Relaxed structures from a DFT study of interstitial Al in HfO2 (Pca21)

They can include metastable forms and reference structures, such as a clean host or a free molecule. Learned potentials proposed many of the starting structures, and made any amorphous part.

A periodic cell (AlHf32O64, charge +3), relaxed in r2SCAN:
97
Lattice="10.4923 0 0 5.2462 -10.0601 0 5.2462 0 -10.1175" pbc="T T T"
Hf 18.555 -6.278 -10.092
Hf 13.323 -6.225 -10.091
Hf 10.691 -3.837 -10.114
Hf 8.085 -1.176 -10.115
Hf 13.326 -1.183 -10.092
O 9.283 -4.89 -8.865
O 14.544 -4.817 -8.861
O 6.766 -0.178 -8.852
O 11.877 -0.226 -8.85
O 14.567 -9.871 -8.835
O 19.987 -9.872 -8.813
O 17.196 -5.269 -8.831
O 11.927 -5.195 -8.848
O 16.309 -7.79 -8.444
O 6.001 -2.925 -8.363
O 8.599 -2.244 -8.38
O 11.151 -7.825 -8.339
O 13.763 -7.16 -8.287
O 11.193 -2.877 -8.299
O 13.859 -2.163 -8.316
O 8.609 -7.43 -8.188
Hf 15.535 -6.128 -7.587
Hf 10.409 -6.005 -7.603
Hf 7.715 -3.888 -7.601
Hf 12.959 -3.82 -7.588
Hf 5.118 -1.348 -7.576
Hf 10.225 -1.235 -7.555
Hf 12.954 -8.868 -7.53
Hf 17.685 -8.851 -7.494
Al 9.855 -8.687 -7.406
O 11.155 -9.747 -6.553
O 8.714 -9.857 -6.479
O 14 -10.058 -6.296
O 6.459 -5.168 -6.311
O 11.734 -5.18 -6.3
O 9.105 -4.893 -6.325
O 14.339 -4.795 -6.306
O 11.345 -0.046 -6.272
O 9.826 -7.376 -6.018
O 15.003 -7.229 -5.866
O 7.085 -2.728 -5.919
O 12.394 -2.786 -5.827
O 9.764 -2.267 -5.762
O 4.55 -2.138 -5.782
O 12.434 -7.834 -5.69
O 17.528 -7.799 -5.729
Hf 8.056 -6.198 -5.064
Hf 13.286 -1.166 -5.051
Hf 13.351 -6.195 -5.035
Hf 10.724 -3.855 -5.003
Hf 5.433 -3.845 -5.045
Hf 15.818 -8.774 -4.86
Hf 8.102 -1.33 -4.897
Hf 10.723 -8.696 -4.729
O 6.734 -0.128 -3.871
O 9.358 -9.94 -3.828
O 6.731 -5.243 -3.788
O 11.978 -5.233 -3.767
O 9.326 -4.88 -3.793
O 14.61 -4.865 -3.765
O 11.984 -0.161 -3.794
O 14.606 -9.971 -3.719
O 8.839 -7.366 -3.485
O 14.008 -7.32 -3.339
O 6.091 -2.825 -3.323
O 3.408 -2.223 -3.299
O 6.084 -7.866 -3.165
O 11.286 -2.88 -3.25
O 8.689 -2.256 -3.176
O 11.384 -7.827 -3.065
Hf 7.801 -8.908 -2.549
Hf 13.073 -8.927 -2.472
Hf 5.128 -6.198 -2.474
Hf 10.377 -6.153 -2.471
Hf 7.743 -3.905 -2.483
Hf 13.032 -3.869 -2.499
Hf 5.131 -1.223 -2.546
Hf 10.427 -1.237 -2.472
O 9.157 -9.895 -1.289
O 9.14 -4.864 -1.261
O 1.319 -0.222 -1.287
O 6.538 -0.235 -1.311
O 14.426 -9.9 -1.214
O 11.779 -5.266 -1.235
O 6.502 -5.211 -1.245
O 3.87 -4.899 -1.243
O 9.781 -7.234 -0.777
O 4.573 -2.207 -0.786
O 12.476 -7.966 -0.663
O 7.228 -7.894 -0.746
O 4.566 -7.246 -0.718
O 1.95 -2.865 -0.743
O 7.202 -2.859 -0.701
O 9.835 -2.189 -0.682
Hf 5.523 -8.933 -0.1
Hf 10.662 -8.935 -0.072
Hf 10.723 -3.887 -0.015

A periodic cell (AlHf32O64, charge +1), relaxed in r2SCAN:
97
Lattice="10.4923 0 0 5.2462 -10.0601 0 5.2462 0 -10.1175" pbc="T T T"
Hf 13.294 -6.23 -10.081
Hf 15.943 -3.874 -10.107
Hf 8.046 -1.168 -10.113
Hf 13.309 -1.186 -10.107
O 14.514 -9.899 -8.875
O 11.96 -5.11 -8.859
O 9.262 -4.814 -8.896
O 11.846 -0.237 -8.871
O 6.645 -0.148 -8.886
O 19.824 -9.698 -8.804
O 17.167 -5.256 -8.84
O 14.547 -4.824 -8.845
O 11.169 -7.641 -8.51
O 16.357 -7.875 -8.346
O 13.769 -7.206 -8.276
O 5.976 -2.863 -8.294
O 11.197 -2.869 -8.28
O 8.558 -2.181 -8.297
O 13.856 -2.082 -8.291
O 8.625 -7.302 -8.168
Hf 17.859 -8.916 -7.573
Hf 15.522 -6.181 -7.567
Hf 10.413 -5.893 -7.619
Hf 7.674 -3.857 -7.569
Hf 13.011 -3.773 -7.575
Hf 10.266 -1.193 -7.592
Hf 12.844 -8.919 -7.478
Al 9.964 -8.491 -7.479
Hf 5.176 -1.135 -7.53
O 9.003 -9.814 -6.368
O 14.343 -9.88 -6.303
O 6.47 -5.254 -6.334
O 11.762 -5.176 -6.302
O 9.129 -4.842 -6.337
O 14.35 -4.824 -6.317
O 11.642 -0.2 -6.317
O 6.638 -0.5 -6.174
O 9.868 -7.284 -5.983
O 7.109 -7.894 -5.765
O 15.048 -7.191 -5.764
O 12.437 -2.84 -5.766
O 4.569 -2.169 -5.765
O 9.817 -2.203 -5.77
O 12.488 -7.923 -5.698
O 7.235 -2.984 -5.705
Hf 10.821 -9.009 -5.056
Hf 8.068 -6.229 -5.097
Hf 15.861 -8.895 -5.012
Hf 13.33 -6.204 -5.029
Hf 5.454 -3.869 -5.046
Hf 10.707 -3.846 -5.008
Hf 8.114 -1.252 -5.003
Hf 13.313 -1.178 -5.047
O 9.336 -9.915 -3.825
O 14.557 -9.922 -3.753
O 6.699 -5.276 -3.804
O 11.942 -5.227 -3.778
O 9.316 -4.883 -3.811
O 14.563 -4.86 -3.789
O 11.936 -0.201 -3.818
O 6.723 -0.219 -3.729
O 8.639 -7.253 -3.356
O 5.962 -7.93 -3.209
O 11.249 -7.894 -3.236
O 13.861 -7.225 -3.249
O 5.98 -2.9 -3.224
O 11.235 -2.878 -3.229
O 3.356 -2.19 -3.25
O 8.633 -2.236 -3.192
Hf 7.751 -8.906 -2.59
Hf 12.965 -8.885 -2.49
Hf 5.103 -6.216 -2.53
Hf 10.347 -6.227 -2.526
Hf 7.726 -3.915 -2.529
Hf 12.986 -3.869 -2.51
Hf 5.113 -1.199 -2.532
Hf 10.355 -1.214 -2.503
O 9.099 -9.882 -1.295
O 11.737 -5.254 -1.253
O 6.469 -5.225 -1.254
O 3.857 -4.86 -1.267
O 9.099 -4.861 -1.258
O 1.27 -0.224 -1.306
O 6.474 -0.199 -1.254
O 14.367 -9.891 -1.239
O 7.189 -7.885 -0.794
O 4.511 -7.221 -0.754
O 12.41 -7.914 -0.673
O 9.772 -7.221 -0.743
O 1.94 -2.88 -0.707
O 7.191 -2.843 -0.716
O 4.552 -2.164 -0.719
O 9.818 -2.171 -0.676
Hf 5.479 -8.89 -0.16
Hf 10.61 -8.929 -0.041
Hf 13.286 -6.216 -0.01
Hf 5.45 -3.822 -0.027

A periodic cell (AlHf32O64, charge -1), relaxed in r2SCAN:
97
Lattice="10.4923 0 0 5.2462 -10.0601 0 5.2462 0 -10.1175" pbc="T T T"
Al 13.8 -8.533 -10.074
Hf 10.594 -3.783 -10.094
Hf 15.915 -3.83 -10.091
Hf 7.969 -1.122 -10.07
Hf 10.817 -8.932 -10.011
Hf 16.496 -8.754 -9.973
Hf 18.605 -6.346 -9.99
O 19.809 -9.922 -8.866
O 14.642 -9.827 -8.947
O 17.127 -5.301 -8.855
O 11.867 -5.193 -8.81
O 9.275 -4.819 -8.827
O 14.476 -4.835 -8.849
O 11.92 -0.324 -8.797
O 6.506 -0.499 -8.72
O 13.774 -7.299 -8.527
O 11.171 -2.881 -8.269
O 8.573 -2.17 -8.284
O 13.825 -2.217 -8.308
O 11.147 -7.927 -8.231
O 5.914 -2.997 -8.219
O 16.398 -7.923 -8.053
O 8.605 -7.088 -8.111
Hf 12.845 -9.004 -7.627
Hf 18.244 -8.868 -7.63
Hf 15.545 -6.184 -7.573
Hf 7.696 -3.888 -7.581
Hf 10.339 -1.156 -7.601
Hf 10.336 -6.176 -7.521
Hf 12.915 -3.828 -7.534
Hf 5.029 -1.253 -7.543
O 14.331 -9.893 -6.39
O 9.108 -9.918 -6.336
O 6.452 -5.253 -6.308
O 11.703 -5.2 -6.268
O 14.313 -4.856 -6.32
O 9.089 -4.821 -6.285
O 6.463 -0.237 -6.292
O 11.718 -0.192 -6.334
O 12.405 -7.881 -5.826
O 14.998 -7.194 -5.817
O 12.407 -2.855 -5.755
O 9.8 -2.17 -5.758
O 7.208 -7.919 -5.651
O 9.805 -7.189 -5.747
O 7.17 -2.891 -5.75
O 4.519 -2.222 -5.719
Hf 10.666 -8.898 -5.105
Hf 15.904 -8.872 -5.142
Hf 8.048 -1.185 -5.089
Hf 13.283 -1.176 -5.057
Hf 8.078 -6.21 -5.019
Hf 13.277 -6.222 -5.044
Hf 5.427 -3.884 -5.024
Hf 10.65 -3.848 -4.997
O 14.524 -9.869 -3.865
O 9.262 -9.867 -3.82
O 6.685 -5.205 -3.758
O 9.332 -4.868 -3.75
O 14.549 -4.843 -3.769
O 6.644 -0.217 -3.803
O 11.858 -0.213 -3.839
O 11.939 -5.23 -3.745
O 11.201 -7.904 -3.385
O 5.921 -7.876 -3.291
O 13.873 -7.222 -3.312
O 8.576 -2.165 -3.263
O 8.633 -7.199 -3.235
O 5.938 -2.825 -3.219
O 11.203 -2.838 -3.232
O 3.319 -2.145 -3.208
Hf 7.65 -8.872 -2.712
Hf 12.965 -8.903 -2.632
Hf 10.424 -6.282 -2.47
Hf 5.057 -6.216 -2.484
Hf 12.933 -3.853 -2.468
Hf 7.69 -3.81 -2.525
Hf 5.051 -1.137 -2.503
Hf 10.312 -1.139 -2.542
O 14.311 -9.864 -1.331
O 8.934 -9.775 -1.315
O 11.623 -5.097 -1.26
O 9.071 -4.811 -1.272
O 1.191 -0.152 -1.3
O 6.524 -0.136 -1.26
O 12.294 -7.563 -1.156
O 6.401 -5.121 -1.243
O 3.805 -4.87 -1.235
O 7.242 -7.673 -0.906
O 4.59 -7.243 -0.658
O 1.897 -2.822 -0.683
O 7.157 -2.836 -0.691
O 9.792 -2.163 -0.731
O 4.522 -2.101 -0.715
O 9.778 -7.285 -0.587
Hf 7.962 -5.928 -0.013
Hf 8.095 -1.138 -0.009

A periodic cell (AlHf32O64, atomic moments summing to 0.8 μB), relaxed in r2SCAN:
97
Lattice="10.4923 0 0 5.2462 -10.0601 0 5.2462 0 -10.1175" pbc="T T T"
Hf 13.297 -6.226 -10.09
Hf 18.515 -6.246 -10.098
Hf 15.948 -3.853 -10.102
Hf 8.064 -1.157 -10.116
Hf 13.321 -1.154 -10.086
O 14.533 -9.878 -8.886
O 19.904 -9.766 -8.868
O 11.96 -5.119 -8.853
O 9.279 -4.811 -8.881
O 6.683 -0.149 -8.884
O 17.187 -5.191 -8.846
O 14.55 -4.821 -8.846
O 11.843 -0.197 -8.84
O 11.142 -7.669 -8.502
O 16.405 -7.731 -8.508
O 13.763 -7.199 -8.281
O 11.207 -2.861 -8.269
O 5.989 -2.846 -8.29
O 8.577 -2.175 -8.302
O 13.854 -2.096 -8.289
O 8.59 -7.302 -8.208
Hf 15.519 -6.175 -7.571
Hf 10.41 -5.922 -7.617
Hf 7.69 -3.845 -7.568
Hf 13.008 -3.774 -7.567
Hf 10.278 -1.168 -7.583
Hf 12.84 -8.914 -7.492
Al 9.863 -8.518 -7.533
Hf 5.175 -1.129 -7.54
Hf 17.714 -8.866 -7.437
O 8.997 -9.837 -6.385
O 14.339 -9.908 -6.32
O 6.478 -5.27 -6.331
O 11.76 -5.206 -6.3
O 9.138 -4.848 -6.334
O 14.352 -4.818 -6.313
O 6.638 -0.499 -6.186
O 11.712 -0.363 -6.232
O 9.845 -7.314 -6.014
O 15.036 -7.183 -5.778
O 4.575 -2.175 -5.76
O 9.808 -2.227 -5.767
O 12.473 -7.934 -5.708
O 7.232 -2.993 -5.698
O 12.464 -2.9 -5.73
O 7.144 -7.895 -5.638
Hf 10.8 -9.017 -5.082
Hf 15.874 -8.917 -5.055
Hf 8.079 -6.199 -5.068
Hf 13.331 -6.211 -5.033
Hf 5.45 -3.873 -5.045
Hf 10.719 -3.851 -5.009
Hf 8.115 -1.258 -5.006
Hf 13.31 -1.192 -5.045
O 9.32 -9.914 -3.836
O 14.542 -9.931 -3.778
O 6.7 -5.264 -3.791
O 11.946 -5.232 -3.77
O 9.322 -4.88 -3.805
O 14.564 -4.863 -3.783
O 11.933 -0.206 -3.787
O 6.702 -0.233 -3.74
O 11.241 -7.891 -3.267
O 8.641 -7.235 -3.335
O 13.862 -7.228 -3.265
O 5.952 -7.928 -3.184
O 5.977 -2.895 -3.219
O 11.232 -2.879 -3.224
O 3.358 -2.197 -3.226
O 8.629 -2.236 -3.187
Hf 7.743 -8.894 -2.597
Hf 12.959 -8.893 -2.53
Hf 5.093 -6.225 -2.516
Hf 10.357 -6.234 -2.525
Hf 7.721 -3.897 -2.507
Hf 12.985 -3.875 -2.498
Hf 5.107 -1.19 -2.537
Hf 10.353 -1.202 -2.516
O 9.103 -9.876 -1.306
O 14.367 -9.879 -1.267
O 9.096 -4.852 -1.254
O 1.275 -0.226 -1.298
O 6.486 -0.205 -1.252
O 6.464 -5.216 -1.246
O 11.719 -5.239 -1.244
O 3.839 -4.867 -1.25
O 7.196 -7.88 -0.787
O 12.411 -7.896 -0.758
O 9.762 -7.22 -0.765
O 4.513 -7.216 -0.744
O 1.944 -2.865 -0.706
O 7.198 -2.834 -0.695
O 4.563 -2.161 -0.715
O 9.818 -2.154 -0.677
Hf 5.48 -8.893 -0.17
Hf 10.633 -8.909 -0.055
Hf 5.451 -3.817 -0.012

A periodic cell (AlHf32O64, charge +2, atomic moments summing to 0.7 μB), relaxed in r2SCAN:
97
Lattice="10.4923 0 0 5.2462 -10.0601 0 5.2462 0 -10.1175" pbc="T T T"
Hf 18.556 -6.283 -10.103
Hf 13.342 -6.234 -10.105
Hf 13.34 -1.187 -10.084
O 11.927 -5.199 -8.855
O 9.279 -4.895 -8.871
O 14.544 -4.822 -8.865
O 6.78 -0.184 -8.853
O 14.576 -9.877 -8.848
O 20.01 -9.896 -8.833
O 17.192 -5.28 -8.834
O 11.885 -0.231 -8.836
O 11.142 -7.836 -8.353
O 16.282 -7.795 -8.435
O 5.998 -2.933 -8.365
O 8.605 -2.252 -8.387
O 13.75 -7.157 -8.274
O 11.186 -2.881 -8.293
O 13.867 -2.176 -8.313
O 8.591 -7.444 -8.235
Hf 15.528 -6.126 -7.583
Hf 10.405 -6.017 -7.619
Hf 7.708 -3.892 -7.61
Hf 12.955 -3.823 -7.596
Hf 5.124 -1.348 -7.564
Hf 12.934 -8.873 -7.528
Hf 17.673 -8.837 -7.488
Hf 10.22 -1.233 -7.548
Al 9.843 -8.711 -7.415
O 8.681 -9.907 -6.533
O 11.13 -9.728 -6.549
O 6.469 -5.169 -6.316
O 11.736 -5.193 -6.306
O 9.123 -4.887 -6.332
O 14.339 -4.789 -6.309
O 8.721 -0.024 -6.317
O 11.313 -0.025 -6.271
O 9.76 -7.401 -6.1
O 14.999 -7.216 -5.852
O 7.086 -2.724 -5.93
O 12.392 -2.782 -5.833
O 4.553 -2.145 -5.774
O 7.039 -7.794 -5.716
O 12.438 -7.831 -5.68
O 9.761 -2.264 -5.743
Hf 8.098 -6.199 -5.053
Hf 13.296 -1.161 -5.056
Hf 13.336 -6.178 -5.029
Hf 5.445 -3.853 -5.048
Hf 10.723 -3.867 -5.005
Hf 15.821 -8.759 -4.852
Hf 8.081 -1.323 -4.886
Hf 10.725 -8.533 -4.668
O 9.351 -9.908 -3.86
O 6.723 -0.113 -3.866
O 6.721 -5.251 -3.791
O 12.016 -5.18 -3.754
O 14.618 -4.855 -3.77
O 9.273 -4.793 -3.788
O 11.975 -0.166 -3.803
O 14.602 -9.963 -3.735
O 8.773 -7.356 -3.446
O 13.981 -7.304 -3.323
O 6.099 -2.814 -3.336
O 3.415 -2.2 -3.297
O 11.287 -2.87 -3.247
O 6.061 -7.883 -3.146
O 8.668 -2.219 -3.146
O 11.369 -7.93 -2.87
Hf 7.802 -8.925 -2.556
Hf 10.399 -6.17 -2.552
Hf 5.146 -1.185 -2.582
Hf 13.082 -8.947 -2.452
Hf 5.128 -6.192 -2.48
Hf 7.75 -3.907 -2.484
Hf 13.048 -3.85 -2.485
Hf 10.422 -1.238 -2.478
O 9.174 -9.893 -1.305
O 6.512 -5.215 -1.252
O 9.153 -4.87 -1.275
O 6.562 -0.27 -1.294
O 1.332 -0.236 -1.289
O 14.448 -9.911 -1.215
O 11.799 -5.277 -1.246
O 3.891 -4.893 -1.247
O 9.788 -7.227 -0.759
O 4.582 -2.207 -0.806
O 7.236 -7.907 -0.741
O 4.577 -7.244 -0.724
O 1.959 -2.87 -0.73
O 7.214 -2.874 -0.677
O 9.845 -2.201 -0.686
O 12.516 -8.007 -0.599
Hf 5.529 -8.938 -0.107
Hf 10.675 -8.923 -0.088
Hf 10.726 -3.908 -0.032
Hf 5.452 -3.833 -0.004
Hf 2.858 -1.175 -0.003

A periodic cell (AlHf64O128, charge +3), relaxed in r2SCAN:
193
Lattice="0 10.0601 10.1175 0 10.0601 -10.1175 -10.4923 10.0601 0" pbc="T T T"
O -6.466 15.302 -8.853
O -1.01 10.257 -8.807
O -3.822 14.881 -8.834
O -7.145 17.937 -8.321
O -1.874 12.695 -8.197
Hf -0.171 8.707 -7.55
Hf -5.486 13.988 -7.57
Hf -8.039 16.267 -7.61
Hf -3.25 11.273 -7.512
Al -0.608 11.445 -7.407
O -9.791 20.419 -6.557
O -1.728 10.281 -6.464
O -4.06 14.917 -6.315
O -6.695 15.313 -6.304
O -6.816 20.216 -6.283
O -0.668 12.743 -6.013
O -8.678 17.446 -5.91
O -0.747 7.925 -5.769
O -6.01 12.932 -5.805
O -3.332 17.264 -5.781
O -5.939 17.91 -5.752
O -3.473 12.306 -5.75
O -8.541 22.332 -5.684
Hf -2.511 8.909 -5.055
Hf -7.722 13.915 -5.053
Hf -2.478 13.927 -5.066
Hf -5.199 11.29 -4.955
Hf -5.064 16.244 -5.032
Hf -10.342 16.269 -5.046
Hf -7.607 18.841 -4.924
Hf -10.287 21.461 -4.737
O -9.018 20.001 -3.884
O -1.193 5.227 -3.786
O -3.829 9.905 -3.784
O -6.476 10.223 -3.752
O -1.183 10.195 -3.831
O -9.082 14.916 -3.791
O -3.8 14.868 -3.789
O -6.449 15.265 -3.776
O -1.218 15.26 -3.802
O -3.8 19.927 -3.773
O -9.069 24.964 -3.782
O -6.387 20.271 -3.746
O -1.75 12.788 -3.444
O -1.912 7.874 -3.282
O -7.126 12.876 -3.291
O -9.725 17.306 -3.303
O -1.899 17.932 -3.258
O -7.104 22.964 -3.26
O -4.516 12.255 -3.206
O -4.515 17.24 -3.244
O -7.107 17.904 -3.199
O -9.679 22.355 -3.074
Hf -0.178 3.848 -2.518
Hf -2.784 6.208 -2.522
Hf -5.415 8.867 -2.5
Hf -0.176 8.858 -2.53
Hf -8.029 11.221 -2.534
Hf -2.791 11.232 -2.52
Hf -5.417 13.925 -2.492
Hf -0.171 13.983 -2.481
Hf -8.043 16.225 -2.496
Hf -2.787 16.271 -2.518
Hf -5.347 18.92 -2.485
Hf -7.946 21.298 -2.486
O -1.421 5.198 -1.262
O -4.02 9.874 -1.261
O -1.401 10.247 -1.29
O -9.287 14.905 -1.259
O -4.034 14.924 -1.26
O -6.662 15.272 -1.253
O -1.41 15.271 -1.269
O -9.258 19.921 -1.314
O -4.002 19.925 -1.252
O -9.264 24.954 -1.257
O -6.646 10.258 -1.236
O -6.624 20.286 -1.248
O -0.717 7.878 -0.761
O -5.972 22.954 -0.755
O -0.717 2.843 -0.71
O -3.329 7.203 -0.724
O -5.933 7.881 -0.721
O -8.564 12.243 -0.738
O -3.319 12.248 -0.746
O -5.953 12.923 -0.706
O -0.717 12.916 -0.739
O -8.592 17.264 -0.726
O -3.322 17.294 -0.721
O -5.949 17.945 -0.694
O -0.71 17.943 -0.726
O -8.536 22.252 -0.663
O -3.341 22.279 -0.709
O -8.565 27.321 -0.719
Hf -10.26 11.206 -0.111
Hf -2.47 3.837 -0.015
Hf -5.059 6.204 0.001
Hf -7.676 8.887 0.019
Hf -2.46 8.9 0.002
Hf -5.068 11.229 0.013
Hf -7.683 13.914 0.012
Hf -2.454 13.91 0.031
Hf -10.327 16.287 -0.012
Hf -5.074 16.269 0.021
Hf -7.714 18.949 -0.001
Hf -2.433 18.94 0.017
Hf -10.318 21.288 -0.013
Hf -5.116 21.274 -0.044
Hf -7.698 23.961 0.018
Hf -10.312 26.311 -0.017
O -1.246 5.192 1.242
O -1.217 10.248 1.249
O -9.102 19.918 1.248
O -8.971 9.929 1.255
O -3.824 9.87 1.275
O -6.407 10.264 1.31
O -9.077 14.923 1.265
O -3.836 14.911 1.269
O -6.459 15.28 1.269
O -1.208 15.284 1.263
O -3.882 19.915 1.27
O -6.483 20.32 1.276
O -9.085 24.958 1.263
O -4.682 22.383 1.714
O -9.762 27.298 1.742
O -4.544 7.198 1.814
O -1.922 7.872 1.785
O -9.824 12.312 1.787
O -4.534 12.258 1.79
O -7.193 12.928 1.816
O -1.926 12.929 1.82
O -9.817 17.241 1.812
O -4.553 17.267 1.814
O -7.203 17.945 1.796
O -1.908 17.95 1.796
O -9.82 22.294 1.794
O -7.214 23.018 1.837
Hf -0.119 4.069 2.503
Hf -2.825 6.229 2.535
Hf -5.431 8.879 2.547
Hf -0.192 8.89 2.526
Hf -2.811 11.244 2.542
Hf -5.416 13.92 2.536
Hf -0.172 13.92 2.536
Hf -8.032 16.279 2.548
Hf -2.819 16.256 2.535
Hf -5.501 18.909 2.545
Hf -8.079 21.304 2.529
Hf -8.007 11.256 2.583
O -1.414 5.17 3.785
O -4.105 9.901 3.812
O -1.458 10.237 3.794
O -9.294 14.935 3.812
O -4.041 14.918 3.796
O -6.662 15.275 3.798
O -1.425 15.312 3.804
O -9.349 19.956 3.786
O -4.267 19.999 3.845
O -6.773 20.303 3.821
O -9.295 25.027 3.802
O -0.726 7.875 4.333
O -5.949 12.889 4.308
O -0.717 12.936 4.339
O -8.6 17.276 4.329
O -3.366 17.316 4.301
O -6.006 17.92 4.325
O -8.622 22.323 4.33
O -3.331 12.243 4.351
Hf -2.46 8.888 5.068
Hf -5.064 11.258 5.107
Hf -7.661 13.935 5.089
Hf -2.45 13.922 5.066
Hf -10.316 16.304 5.098
Hf -5.078 16.275 5.067
Hf -7.736 18.943 5.073
Hf -10.343 21.307 5.065
O -1.206 10.246 6.335
O -3.818 14.915 6.33
O -6.432 15.282 6.336
O -9.089 19.94 6.315
O -4.506 12.236 6.879
O -1.905 12.919 6.868
O -9.773 17.261 6.874
O -4.523 17.278 6.855
O -7.158 17.938 6.874
O -9.776 22.291 6.889
Hf -0.173 8.876 7.581
Hf -2.773 11.237 7.598
Hf -5.396 13.925 7.602
Hf -8.01 16.267 7.612
O -9.253 19.903 8.822
O -1.386 10.251 8.879
O -4.013 14.883 8.872
O -6.636 15.272 8.861

A periodic cell (AlHf64O128, charge +1), relaxed in r2SCAN:
193
Lattice="0 10.0601 10.1175 0 10.0601 -10.1175 -10.4923 10.0601 0" pbc="T T T"
O -6.478 15.298 -8.857
O -9.113 19.989 -8.885
O -1.183 10.419 -8.804
O -3.849 14.876 -8.849
O -7.181 17.958 -8.289
O -1.897 12.818 -8.173
Hf -3.149 11.212 -7.574
Hf -5.476 13.965 -7.579
Hf -8.061 16.277 -7.566
Hf -0.114 8.919 -7.528
Al -0.562 11.631 -7.475
O -1.534 10.312 -6.364
O -4.045 14.9 -6.331
O -6.662 15.27 -6.327
O -9.114 19.633 -6.187
O -0.657 12.837 -5.978
O -0.713 7.917 -5.753
O -3.422 12.25 -5.773
O -5.993 12.914 -5.793
O -3.334 17.254 -5.777
O -5.931 17.922 -5.786
O -8.529 17.149 -5.694
O -8.517 22.254 -5.696
Hf -7.724 13.919 -5.061
Hf -2.449 13.899 -5.087
Hf -10.323 16.27 -5.051
Hf -2.471 8.885 -5.035
Hf -5.151 11.257 -5.005
Hf -5.074 16.242 -5.046
Hf -7.624 18.883 -5.014
Hf -10.195 21.171 -5.045
O -1.226 5.22 -3.805
O -3.843 9.884 -3.798
O -6.481 10.23 -3.784
O -1.198 10.22 -3.819
O -9.103 14.88 -3.786
O -3.818 14.874 -3.814
O -1.207 15.249 -3.818
O -6.464 15.263 -3.788
O -3.831 19.928 -3.796
O -6.436 20.283 -3.781
O -9.071 24.975 -3.782
O -9.043 19.908 -3.733
O -7.167 12.898 -3.273
O -1.903 12.885 -3.331
O -1.919 17.926 -3.257
O -9.766 22.308 -3.256
O -1.936 7.887 -3.25
O -4.565 12.229 -3.223
O -9.806 17.25 -3.226
O -4.537 17.243 -3.248
O -7.146 17.911 -3.19
O -7.153 22.98 -3.238
Hf -8.047 11.222 -2.558
Hf -0.197 3.861 -2.542
Hf -2.807 6.204 -2.536
Hf -5.432 8.875 -2.514
Hf -0.176 8.89 -2.527
Hf -2.799 11.238 -2.534
Hf -5.442 13.912 -2.508
Hf -0.17 13.906 -2.53
Hf -8.061 16.239 -2.518
Hf -2.798 16.243 -2.537
Hf -5.409 18.921 -2.511
Hf -8.049 21.31 -2.513
O -1.437 5.214 -1.28
O -4.05 9.87 -1.266
O -6.675 10.251 -1.271
O -1.432 10.252 -1.278
O -9.317 14.896 -1.251
O -4.059 14.918 -1.276
O -1.426 15.277 -1.277
O -4.042 19.933 -1.275
O -6.67 20.307 -1.268
O -9.294 24.964 -1.259
O -6.692 15.266 -1.246
O -9.301 19.941 -1.247
O -0.772 2.848 -0.761
O -8.591 12.238 -0.773
O -3.345 7.201 -0.723
O -5.967 7.883 -0.721
O -0.73 7.905 -0.722
O -3.346 12.247 -0.739
O -5.979 12.921 -0.701
O -0.728 12.914 -0.742
O -8.598 17.276 -0.722
O -3.337 17.276 -0.721
O -5.959 17.957 -0.686
O -0.717 17.959 -0.711
O -8.591 22.296 -0.709
O -3.359 22.283 -0.695
O -5.984 22.975 -0.731
O -8.579 27.325 -0.706
Hf -10.306 11.237 -0.154
Hf -5.138 21.275 -0.056
Hf -2.486 3.857 -0.026
Hf -5.086 6.204 -0.004
Hf -7.701 8.9 0.022
Hf -2.476 8.898 -0.002
Hf -5.097 11.228 0.005
Hf -7.717 13.889 0.042
Hf -2.468 13.922 0.001
Hf -10.325 16.308 -0.033
Hf -5.096 16.257 0.012
Hf -2.459 18.917 0.009
Hf -7.728 18.966 -0.01
Hf -10.345 21.3 0.007
Hf -7.722 23.985 0.01
Hf -10.319 26.334 0.012
O -1.271 5.252 1.215
O -6.457 10.223 1.247
O -3.922 19.893 1.241
O -3.845 9.881 1.261
O -1.233 10.255 1.256
O -3.838 14.917 1.255
O -9.067 14.997 1.263
O -6.46 15.269 1.28
O -1.225 15.303 1.258
O -9.107 19.93 1.268
O -6.5 20.327 1.259
O -9.101 24.978 1.267
O -9.848 12.482 1.623
O -4.561 7.2 1.799
O -1.946 7.902 1.817
O -4.558 12.236 1.803
O -7.22 12.901 1.847
O -1.935 12.928 1.798
O -9.831 17.254 1.835
O -4.559 17.263 1.816
O -7.203 17.959 1.796
O -1.915 18.014 1.816
O -9.815 22.299 1.808
O -4.647 22.319 1.763
O -7.209 23.004 1.821
O -9.778 27.348 1.821
Hf -0.133 4.168 2.503
Hf -2.85 6.239 2.526
Hf -5.433 8.912 2.526
Hf -0.194 8.899 2.532
Hf -2.809 11.243 2.53
Hf -5.44 13.898 2.544
Hf -0.193 13.93 2.528
Hf -2.801 16.287 2.523
Hf -5.492 18.919 2.524
Hf -8.076 21.305 2.536
Hf -8.156 11.204 2.639
Hf -8.022 16.3 2.556
O -1.413 5.247 3.78
O -4.032 9.866 3.792
O -6.623 10.256 3.794
O -1.432 10.257 3.791
O -9.275 14.942 3.822
O -4.046 14.919 3.779
O -6.671 15.28 3.805
O -1.43 15.297 3.784
O -9.318 19.944 3.788
O -4.151 19.945 3.804
O -6.714 20.307 3.798
O -9.306 24.941 3.792
O -3.346 12.238 4.331
O -0.73 12.925 4.331
O -8.595 17.282 4.346
O -3.348 17.285 4.332
O -5.991 17.926 4.318
O -0.714 7.904 4.356
O -5.938 12.938 4.366
O -8.605 22.292 4.354
Hf -2.468 13.924 5.047
Hf -2.468 8.893 5.053
Hf -5.083 11.224 5.058
Hf -7.683 13.92 5.094
Hf -10.323 16.309 5.107
Hf -5.084 16.262 5.055
Hf -7.723 18.953 5.062
Hf -10.349 21.301 5.059
O -1.231 10.245 6.327
O -3.845 14.905 6.317
O -6.455 15.277 6.328
O -9.105 19.927 6.305
O -4.547 12.223 6.886
O -1.939 12.917 6.85
O -9.794 17.263 6.887
O -4.552 17.265 6.863
O -7.177 17.944 6.867
O -9.816 22.276 6.885
Hf -0.197 8.88 7.578
Hf -2.811 11.238 7.587
Hf -5.423 13.912 7.589
Hf -8.037 16.268 7.611
O -9.276 19.909 8.811
O -1.416 10.242 8.864
O -4.035 14.885 8.857
O -6.66 15.278 8.855
